Relaxed structures: Hf6RhSn2

In Hf6RhSn2, one Hf atom in 18 (13-fold site) was replaced by Sc or Nb. All runs used one cell of 27 atoms, in which the atoms and the lattice relaxed.

Hf6RhSn2 (P-62m), relaxed in N12 (VASP):
{"group": "P-62m", "cell": {"a": 7.897, "c": 3.415}, "sites": [["Hf", "3f", 0, 0.3968, 0], ["Hf", "3g", 0, 0.7477, 0.5], ["Rh", "1a", 0, 0, 0], ["Sn", "2d", "1/3", "2/3", 0.5]]}

Hf6RhSn2 (P-62m), relaxed in r2SCAN+rVV10 (our DFT code):
{"group": "P-62m", "cell": {"a": 7.942, "c": 3.431}, "sites": [["Hf", "3f", 0, 0.6039, 0], ["Hf", "3g", 0, 0.2526, 0.5], ["Rh", "1a", 0, 0, 0], ["Sn", "2d", "1/3", "2/3", 0.5]]}

Hf6RhSn2 (P-62m), relaxed in HSE06 (our DFT code):
{"group": "P-62m", "cell": {"a": 7.987, "c": 3.448}, "sites": [["Hf", "3f", 0, 0.6035, 0], ["Hf", "3g", 0, 0.2508, 0.5], ["Rh", "1a", 0, 0, 0], ["Sn", "2d", "1/3", "2/3", 0.5]]}

Sc substituting for Hf (13-fold site) in Hf6RhSn2 (P-62m), 1 in 18, relaxed in r2SCAN (our DFT code):
{"group": "Amm2", "cell": {"a": 10.361, "b": 13.851, "c": 7.954}, "sites": [["Hf", "2b", 0.5, 0, 0.7484], ["Hf", "4c", 0.1673, 0, 0.7505], ["Hf", "4c", 0.3382, 0, 0.3973], ["Hf", "4d", 0, 0.1976, 0.8022], ["Hf", "4e", 0.5, 0.1259, 0.126], ["Hf", "8f", 0.1671, 0.1272, 0.1235], ["Hf", "8f", 0.3328, 0.1979, 0.8022], ["Rh", "2a", 0, 0, 0.0031], ["Rh", "4c", 0.333, 0, 0.0016], ["Sc", "2a", 0, 0, 0.3936], ["Sn", "4e", 0.5, 0.1677, 0.5008], ["Sn", "8f", 0.1663, 0.1655, 0.4989]]}

Sc substituting for Hf (13-fold site) in Hf6RhSn2 (P-62m), 1 in 18, relaxed in PBEsol (our DFT code):
{"group": "Amm2", "cell": {"a": 10.251, "b": 13.753, "c": 7.906}, "sites": [["Hf", "2b", 0.5, 0, 0.7469], ["Hf", "4c", 0.1674, 0, 0.7486], ["Hf", "4c", 0.3377, 0, 0.3963], ["Hf", "4d", 0, 0.1972, 0.8027], ["Hf", "4e", 0.5, 0.1266, 0.1269], ["Hf", "8f", 0.167, 0.1278, 0.1244], ["Hf", "8f", 0.3326, 0.1974, 0.8028], ["Rh", "2a", 0, 0, 0.0021], ["Rh", "4c", 0.333, 0, 0.0016], ["Sc", "2a", 0, 0, 0.3927], ["Sn", "4e", 0.5, 0.1677, 0.5009], ["Sn", "8f", 0.1661, 0.1655, 0.499]]}

Sc substituting for Hf (13-fold site) in Hf6RhSn2 (P-62m), 1 in 18, relaxed in N12 (VASP):
{"group": "Amm2", "cell": {"a": 10.259, "b": 13.734, "c": 7.875}, "sites": [["Hf", "2b", 0.5, 0, 0.7484], ["Hf", "4c", 0.168, 0, 0.75], ["Hf", "4c", 0.3386, 0, 0.3981], ["Hf", "4d", 0, 0.198, 0.8016], ["Hf", "4e", 0.5, 0.1257, 0.1265], ["Hf", "8f", 0.1667, 0.1277, 0.1236], ["Hf", "8f", 0.3322, 0.1981, 0.8018], ["Rh", "2a", 0, 0, 0.0022], ["Rh", "4c", 0.3325, 0, 0.0031], ["Sc", "2a", 0, 0, 0.3934], ["Sn", "4e", 0.5, 0.168, 0.501], ["Sn", "8f", 0.1663, 0.165, 0.4985]]}

Sc substituting for Hf (13-fold site) in Hf6RhSn2 (P-62m), 1 in 18, relaxed in r2SCAN+rVV10 (our DFT code):
{"group": "Amm2", "cell": {"a": 10.31, "b": 13.802, "c": 7.926}, "sites": [["Hf", "2b", 0.5, 0, 0.7477], ["Hf", "4c", 0.1672, 0, 0.7498], ["Hf", "4c", 0.3382, 0, 0.3972], ["Hf", "4d", 0, 0.1975, 0.8022], ["Hf", "4e", 0.5, 0.1262, 0.1263], ["Hf", "8f", 0.167, 0.1275, 0.1238], ["Hf", "8f", 0.3328, 0.1979, 0.8023], ["Rh", "2a", 0, 0, 0.0031], ["Rh", "4c", 0.333, 0, 0.0016], ["Sc", "2a", 0, 0, 0.3934], ["Sn", "4e", 0.5, 0.1677, 0.5008], ["Sn", "8f", 0.1663, 0.1655, 0.4988]]}

Sc substituting for Hf (13-fold site) in Hf6RhSn2 (P-62m), 1 in 18, relaxed in HSE06 (our DFT code):
{"group": "Amm2", "cell": {"a": 10.367, "b": 13.897, "c": 7.959}, "sites": [["Hf", "2b", 0.5, 0, 0.7494], ["Hf", "4c", 0.1667, 0, 0.7518], ["Hf", "4c", 0.3407, 0, 0.3985], ["Hf", "4d", 0, 0.1976, 0.8019], ["Hf", "4e", 0.5, 0.1249, 0.1253], ["Hf", "8f", 0.1668, 0.1271, 0.1223], ["Hf", "8f", 0.3325, 0.1978, 0.8021], ["Rh", "2a", 0, 0, 0.0053], ["Rh", "4c", 0.3323, 0, 0.002], ["Sc", "2a", 0, 0, 0.3928], ["Sn", "4e", 0.5, 0.1684, 0.5011], ["Sn", "8f", 0.1665, 0.1654, 0.4983]]}

Nb substituting for Hf (13-fold site) in Hf6RhSn2 (P-62m), 1 in 18, relaxed in r2SCAN (our DFT code):
{"group": "Amm2", "cell": {"a": 10.322, "b": 13.746, "c": 7.964}, "sites": [["Hf", "2b", 0.5, 0, 0.7474], ["Hf", "4c", 0.1672, 0, 0.7459], ["Hf", "4c", 0.3383, 0, 0.3962], ["Hf", "4d", 0, 0.198, 0.802], ["Hf", "4e", 0.5, 0.1253, 0.1262], ["Hf", "8f", 0.1648, 0.1252, 0.1279], ["Hf", "8f", 0.3305, 0.1984, 0.8016], ["Nb", "2a", 0, 0, 0.4008], ["Rh", "2a", 0, 0, 0.9957], ["Rh", "4c", 0.3319, 0, 0.9997], ["Sn", "4e", 0.5, 0.1685, 0.5011], ["Sn", "8f", 0.1651, 0.1648, 0.499]]}

Nb substituting for Hf (13-fold site) in Hf6RhSn2 (P-62m), 1 in 18, relaxed in PBEsol (our DFT code):
{"group": "Amm2", "cell": {"a": 10.224, "b": 13.647, "c": 7.914}, "sites": [["Hf", "2b", 0.5, 0, 0.7463], ["Hf", "4c", 0.167, 0, 0.7449], ["Hf", "4c", 0.3372, 0, 0.3948], ["Hf", "4d", 0, 0.1972, 0.8027], ["Hf", "4e", 0.5, 0.1261, 0.127], ["Hf", "8f", 0.165, 0.126, 0.1287], ["Hf", "8f", 0.3307, 0.1979, 0.802], ["Nb", "2a", 0, 0, 0.3989], ["Rh", "2a", 0, 0, 0.9962], ["Rh", "4c", 0.3319, 0, 0.9995], ["Sn", "4e", 0.5, 0.1681, 0.5008], ["Sn", "8f", 0.1649, 0.1648, 0.499]]}

Nb substituting for Hf (13-fold site) in Hf6RhSn2 (P-62m), 1 in 18, relaxed in N12 (VASP):
{"group": "Amm2", "cell": {"a": 10.241, "b": 13.614, "c": 7.889}, "sites": [["Hf", "2b", 0.5, 0, 0.7473], ["Hf", "4c", 0.1677, 0, 0.7465], ["Hf", "4c", 0.337, 0, 0.3963], ["Hf", "4d", 0, 0.1984, 0.8022], ["Hf", "4e", 0.5, 0.1256, 0.1263], ["Hf", "8f", 0.1652, 0.1254, 0.1275], ["Hf", "8f", 0.331, 0.1988, 0.8014], ["Nb", "2a", 0, 0, 0.4006], ["Rh", "2a", 0, 0, 0.9954], ["Rh", "4c", 0.3323, 0, 0.9998], ["Sn", "4e", 0.5, 0.168, 0.5009], ["Sn", "8f", 0.1652, 0.1647, 0.4992]]}

Nb substituting for Hf (13-fold site) in Hf6RhSn2 (P-62m), 1 in 18, relaxed in r2SCAN+rVV10 (our DFT code):
{"group": "Amm2", "cell": {"a": 10.269, "b": 13.701, "c": 7.939}, "sites": [["Hf", "2b", 0.5, 0, 0.7468], ["Hf", "4c", 0.1672, 0, 0.7453], ["Hf", "4c", 0.3381, 0, 0.396], ["Hf", "4d", 0, 0.1979, 0.8021], ["Hf", "4e", 0.5, 0.1257, 0.1265], ["Hf", "8f", 0.1649, 0.1256, 0.1282], ["Hf", "8f", 0.3306, 0.1983, 0.8017], ["Nb", "2a", 0, 0, 0.4005], ["Rh", "2a", 0, 0, 0.9958], ["Rh", "4c", 0.332, 0, 0.9997], ["Sn", "4e", 0.5, 0.1684, 0.501], ["Sn", "8f", 0.1651, 0.1648, 0.499]]}

Nb substituting for Hf (13-fold site) in Hf6RhSn2 (P-62m), 1 in 18, relaxed in HSE06 (our DFT code):
{"group": "Amm2", "cell": {"a": 10.318, "b": 13.769, "c": 7.981}, "sites": [["Hf", "2b", 0.5, 0, 0.7478], ["Hf", "4c", 0.1675, 0, 0.7463], ["Hf", "4c", 0.3407, 0, 0.3967], ["Hf", "4d", 0, 0.1983, 0.8018], ["Hf", "4e", 0.5, 0.1244, 0.1259], ["Hf", "8f", 0.1645, 0.1245, 0.1276], ["Hf", "8f", 0.3295, 0.1985, 0.8016], ["Nb", "2a", 0, 0, 0.4012], ["Rh", "2a", 0, 0, 0.9955], ["Rh", "4c", 0.3315, 0, 0.9993], ["Sn", "4e", 0.5, 0.1695, 0.5018], ["Sn", "8f", 0.1648, 0.164, 0.4987]]}
